Relaxed structures: YHfCo4

In YHfCo4, one Y atom in 4 was replaced by Ca, La or Lu. All runs used one cell of 24 atoms, in which the atoms and the lattice relaxed.

YHfCo4 (F-43m), spin-polarized, relaxed in r2SCAN (VASP):
{"group": "F-43m", "cell": {"a": 7.016}, "sites": [["Co", "16e", 0.1244, 0.1244, 0.6244], ["Hf", "4c", 0.25, 0.25, 0.25], ["Y", "4a", 0, 0, 0]]}

YHfCo4 (F-43m), spin-polarized, relaxed in PBEsol (GPAW):
{"group": "F-43m", "cell": {"a": 6.921}, "sites": [["Co", "16e", 0.1244, 0.1244, 0.6244], ["Hf", "4c", 0.25, 0.25, 0.25], ["Y", "4a", 0, 0, 0]]}

Ca substituting for Y in YHfCo4 (F-43m), 1 in 4, spin-polarized, relaxed in r2SCAN (VASP):
{"group": "P-43m", "cell": {"a": 7.01}, "sites": [["Ca", "1a", 0, 0, 0], ["Co", "4e", 0.3757, 0.3757, 0.6243], ["Co", "12i", 0.1245, 0.1245, 0.6238], ["Hf", "4e", 0.2471, 0.2471, 0.2471], ["Y", "3c", 0, 0.5, 0.5]]}

Ca substituting for Y in YHfCo4 (F-43m), 1 in 4, spin-polarized, relaxed in PBEsol (GPAW):
{"group": "P-43m", "cell": {"a": 6.921}, "sites": [["Ca", "1a", 0, 0, 0], ["Co", "4e", 0.376, 0.376, 0.624], ["Co", "12i", 0.1251, 0.1251, 0.6233], ["Hf", "4e", 0.2471, 0.2471, 0.2471], ["Y", "3c", 0, 0.5, 0.5]]}

La substituting for Y in YHfCo4 (F-43m), 1 in 4, spin-polarized, relaxed in r2SCAN (VASP) (doubtful: two programs disagree under PBEsol):
{"group": "P-43m", "cell": {"a": 7.038}, "sites": [["Co", "4e", 0.3759, 0.3759, 0.6241], ["Co", "12i", 0.1268, 0.1268, 0.6196], ["Hf", "4e", 0.2512, 0.2512, 0.2512], ["La", "1a", 0, 0, 0], ["Y", "3c", 0, 0.5, 0.5]]}

La substituting for Y in YHfCo4 (F-43m), 1 in 4, spin-polarized, relaxed in PBEsol (GPAW) (doubtful: two programs disagree under PBEsol):
{"group": "P-43m", "cell": {"a": 6.942}, "sites": [["Co", "4e", 0.3759, 0.3759, 0.6241], ["Co", "12i", 0.1269, 0.1269, 0.6193], ["Hf", "4e", 0.2509, 0.2509, 0.2509], ["La", "1a", 0, 0, 0], ["Y", "3c", 0, 0.5, 0.5]]}

Lu substituting for Y in YHfCo4 (F-43m), 1 in 4, spin-polarized, relaxed in r2SCAN (VASP):
{"group": "P-43m", "cell": {"a": 7.002}, "sites": [["Co", "4e", 0.3755, 0.3755, 0.6245], ["Co", "12i", 0.1233, 0.1233, 0.6266], ["Hf", "4e", 0.2483, 0.2483, 0.2483], ["Lu", "1a", 0, 0, 0], ["Y", "3c", 0, 0.5, 0.5]]}

Lu substituting for Y in YHfCo4 (F-43m), 1 in 4, spin-polarized, relaxed in PBEsol (GPAW):
{"group": "P-43m", "cell": {"a": 6.908}, "sites": [["Co", "4e", 0.3756, 0.3756, 0.6244], ["Co", "12i", 0.1234, 0.1234, 0.6269], ["Hf", "4e", 0.2488, 0.2488, 0.2488], ["Lu", "1a", 0, 0, 0], ["Y", "3c", 0, 0.5, 0.5]]}
